Relaxed structures: MgSiO3

In MgSiO3, a fraction x of the Si atoms was replaced by Ge. Every composition used one cell of 10 atoms with 2 of these sites, and the atoms and the lattice relaxed.

MgSiO3 (C2/m), relaxed in PBE (VASP):
{"group": "C2/m", "cell": {"a": 10.792, "b": 2.829, "c": 6.379, "beta": 105.07}, "sites": [["Mg", "4i", 0.1183, 0, 0.8272], ["O", "4i", 0.0053, 0.5, 0.2284], ["O", "4i", 0.1658, 0, 0.5249], ["O", "4i", 0.2028, 0, 0.1625], ["Si", "4i", 0.1604, 0.5, 0.3299]]}

MgGeO3 (C2/m), relaxed in PBE (VASP):
{"group": "C2/m", "cell": {"a": 11.228, "b": 2.991, "c": 6.491, "beta": 105.62}, "sites": [["Ge", "4i", 0.1552, 0.5, 0.3233], ["Mg", "4i", 0.1189, 0, 0.8232], ["O", "4i", 0.0064, 0.5, 0.7751], ["O", "4i", 0.1645, 0, 0.531], ["O", "4i", 0.198, 0, 0.1508]]}
